Relaxed structures: GaAl3N4

Films of GaAl3N4 with (010) faces were cut to different thicknesses. Each has the bulk's composition, and bare surfaces. Indices refer to the conventional cell of the ordered crystal (Cm). On the hexagonal axes of the simpler crystal in which Al and Ga aren't told apart, (010) is of the type {11-20}. The in-plane lattice was held at the bulk's, and all atoms relaxed.

The (010) surface of GaAl3N4 (Cm), 4.7 Å film, relaxed in PBE (VASP):
24
Lattice="10.1636 0 0 -0.0004 5.4533 0 0 0 16.1504" pbc="T T F"
N 4.406 0.907 6.53
N 9.556 0.938 6.504
N 1.859 4.542 6.454
N 6.954 4.501 6.497
Ga 7.717 0.749 6.638
Al 2.621 0.722 6.669
Al 0.081 4.716 6.674
Al 5.17 4.725 6.677
N 1.884 1.768 8.075
Al 5.03 1.827 8.075
Al 10.13 1.845 8.075
N 6.944 1.861 8.075
Ga 2.507 3.619 8.075
N 4.482 3.639 8.075
Al 7.581 3.633 8.075
N 9.518 3.649 8.075
Al 2.621 0.722 9.482
Ga 7.717 0.749 9.512
Al 0.081 4.716 9.476
Al 5.17 4.725 9.474
N 4.406 0.907 9.62
N 9.556 0.938 9.647
N 1.859 4.542 9.696
N 6.954 4.501 9.653

The (010) surface of GaAl3N4 (Cm), 6.3 Å film, relaxed in PBE (VASP):
32
Lattice="10.1636 0 0 -0.0004 5.4533 0 0 0 17.7256" pbc="T T F"
N 9.557 0.918 6.513
N 6.952 4.515 6.5
N 1.861 4.554 6.457
N 4.402 0.894 6.558
Al 2.625 0.719 6.725
Ga 7.724 0.749 6.678
Al 0.09 4.713 6.719
Al 5.18 4.73 6.728
Al 5.05 1.838 8.019
Al 10.148 1.844 8.015
Ga 2.527 3.614 7.997
Al 7.603 3.624 8.001
N 1.895 1.772 8.081
N 6.955 1.855 8.06
N 4.493 3.645 8.08
N 9.526 3.642 8.063
N 9.575 0.918 9.645
N 6.977 4.498 9.644
Al 2.522 0.897 9.724
N 4.445 0.915 9.662
Ga 7.609 0.888 9.729
N 1.873 4.582 9.665
Al 5.066 4.571 9.711
Al 10.132 4.565 9.706
Al 0.099 2.004 10.998
Al 5.172 1.986 11.007
Al 7.707 3.445 11.001
Ga 2.642 3.476 11.047
N 1.87 1.788 11.226
N 4.475 3.645 11.213
N 9.484 3.621 11.168
N 6.943 1.827 11.269

The (010) surface of GaAl3N4 (Cm), 7.9 Å film, relaxed in PBE (VASP):
40
Lattice="10.1636 0 0 -0.0004 5.4533 0 0 0 19.3008" pbc="T T F"
N 1.862 4.551 6.448
N 9.561 0.919 6.519
N 6.957 4.512 6.504
N 4.406 0.892 6.552
Al 2.627 0.719 6.702
Ga 7.728 0.748 6.663
Al 0.093 4.711 6.711
Al 5.182 4.725 6.715
Al 5.048 1.826 8.036
Al 10.151 1.839 8.037
N 6.955 1.864 8.048
Ga 2.526 3.624 8.012
Al 7.602 3.633 8.027
N 1.898 1.777 8.065
N 4.495 3.635 8.071
N 9.528 3.638 8.068
Al 2.533 0.9 9.65
N 4.463 0.923 9.65
Ga 7.616 0.91 9.65
N 9.594 0.939 9.65
N 7.002 4.491 9.65
N 1.889 4.564 9.65
Al 5.079 4.557 9.65
Al 10.14 4.559 9.65
N 1.898 1.777 11.235
N 4.495 3.635 11.229
N 9.528 3.638 11.233
Al 5.048 1.826 11.265
Al 10.151 1.839 11.264
N 6.955 1.864 11.253
Ga 2.526 3.624 11.289
Al 7.602 3.633 11.274
Al 2.627 0.719 12.598
Ga 7.728 0.748 12.637
Al 0.093 4.711 12.589
Al 5.182 4.725 12.586
N 4.406 0.892 12.749
N 9.561 0.919 12.782
N 6.957 4.512 12.796
N 1.862 4.551 12.853
